Tetragonal AuLi2PSe4 from first principles

This crystal was modelled from AgCu2PSe4 (I-42m) by replacing Ag by Au, then replacing Cu by Li.

r2SCAN: meta-GGA DFT (our DFT code), gave the structure
HSE06: hybrid DFT (VASP), relaxed for itself
PBEsol: plane-wave DFT (VASP), relaxed for itself
MACE-MPA-0: machine-learned potential, relaxed for itself

Computing times, on virtual CPUs of a shared AMD EPYC server
Method | k-points | One run
r2SCAN (our DFT code) | 6×6×6 | 67 s on 1 CPU
r2SCAN (GPAW) | 6×6×6 | not given
PBEsol (VASP) | 6×6×6 | not given
mTASK (VASP) | 6×6×6 | not given
HSE06 (VASP) | 3×3×3 | not given
HSEsol (VASP) | 3×3×3 | not given
MACE-MPA-0 | n/a | under 1 s on 1 CPU
One run is the wall time to compute the 8-atom cell from scratch, at fixed geometry with those k-points, plus any analysis of its bands, orbitals and charges, which differs between methods. Semilocal runs correct the energies, forces and stresses of HSE06 (VASP) and HSEsol (VASP) for a coarse k-mesh, and a single run's time leaves them out.

A machine-learned potential finds that this structure, once disturbed, distorts and gains at least 10 meV per atom. The formation energy's elemental references include orthorhombic P. The HSE06 k-mesh is coarse, which can put its gap about 0.1 eV off.

The crystal is tetragonal (I-42m). Its primitive cell in POSCAR format:
AuLi2PSe4
1.0
-2.8773 2.8773 5.5497
2.8773 -2.8773 5.5497
2.8773 2.8773 -5.5497
P Li Se Au
1 2 4 1
Direct
0.5 0.5 0
0.25 0.75 0.5
0.75 0.25 0.5
0.1606 0.6001 0
0.3999 0.3999 0.5605
0.6001 0.1606 0
0.8394 0.8394 0.4395
0 0 0

Li has 4 Se at 2.51 Å; P has 4 Se at 2.23 Å; Au has 4 Se at 2.64 Å.

Property | r2SCAN | HSE06 | PBEsol | MACE-MPA-0
Band gap (eV) | 1.08 | 1.76 | 0.81 | n/a
Formation energy (eV/atom) | −0.578 | −0.584 | −0.467 | −0.499
Volume per atom (Å³) | 22.97 | 22.96 | 22.45 | 24.00
Harmonic-mean electron mass (m_e) | n/a | 0.201 | n/a | n/a
Harmonic-mean hole mass (m_e) | 0.98 | 0.96 | 0.98 | n/a

In r2SCAN the gap is indirect; the valence edge is mainly Se p and Au d.

At 0 K, r2SCAN finds a vibration that is very soft or unstable.